Relaxed structures: AuSn2

One point defect at a time was put into AuSn2: Sn vacancy (site 1 of 2); Sn-on-Au antisite. The perfect cell has 24 atoms. Its lattice was held, and the atoms relaxed.

A neutral Sn vacancy (site 1 of 2) in AuSn2 (Pbca), 24-atom cell, relaxed in PBEsol:
23
Lattice="6.9253 0 0 0 7.0301 0 0 0 11.8328" pbc="T T T"
Sn 5.804 1.661 1.029
Sn 4.398 5.115 1.086
Au 3.306 2.646 1.506
Au 6.903 6.155 1.489
Sn 2.497 0.047 2.082
Sn 0.798 3.572 2.114
Sn 6.051 0.307 3.927
Sn 3.181 2.461 4.38
Au 3.468 6.64 4.608
Au 0.229 2.725 4.686
Sn 1.074 5.363 4.932
Sn 4.405 5.192 6.751
Sn 5.887 1.732 6.956
Au 3.368 0.752 7.309
Au 0.022 4.271 7.271
Sn 2.52 3.282 7.934
Sn 0.893 6.806 7.985
Sn 5.977 3.31 9.758
Sn 4.33 6.737 9.751
Au 6.794 0.745 10.438
Au 3.466 4.214 10.449
Sn 2.42 1.679 10.837
Sn 0.952 5.241 10.854

A neutral Sn-on-Au antisite in AuSn2 (Pbca), 24-atom cell, relaxed in PBEsol:
24
Lattice="6.9253 0 0 0 7.0301 0 0 0 11.8328" pbc="T T T"
Sn 5.925 1.845 0.972
Sn 4.393 5.376 1.079
Au 3.373 2.785 1.282
Au 0.036 6.28 1.282
Sn 2.441 0.315 2.028
Sn 0.91 3.775 2.047
Sn 6.17 0.324 3.726
Sn 4.413 3.524 3.729
Au 6.846 2.809 4.579
Sn 3.65 6.187 4.627
Sn 2.406 1.85 4.891
Sn 0.878 5.329 4.923
Sn 5.937 1.685 6.988
Au 3.405 0.718 7.252
Au 0.091 4.22 7.333
Sn 4.489 5.163 7.315
Sn 0.942 6.782 7.944
Sn 2.509 3.208 8.007
Sn 6.02 3.293 9.815
Sn 4.384 6.866 9.828
Au 6.865 0.738 10.416
Au 3.561 4.299 10.461
Sn 2.431 1.747 10.732
Sn 1.029 5.243 10.738
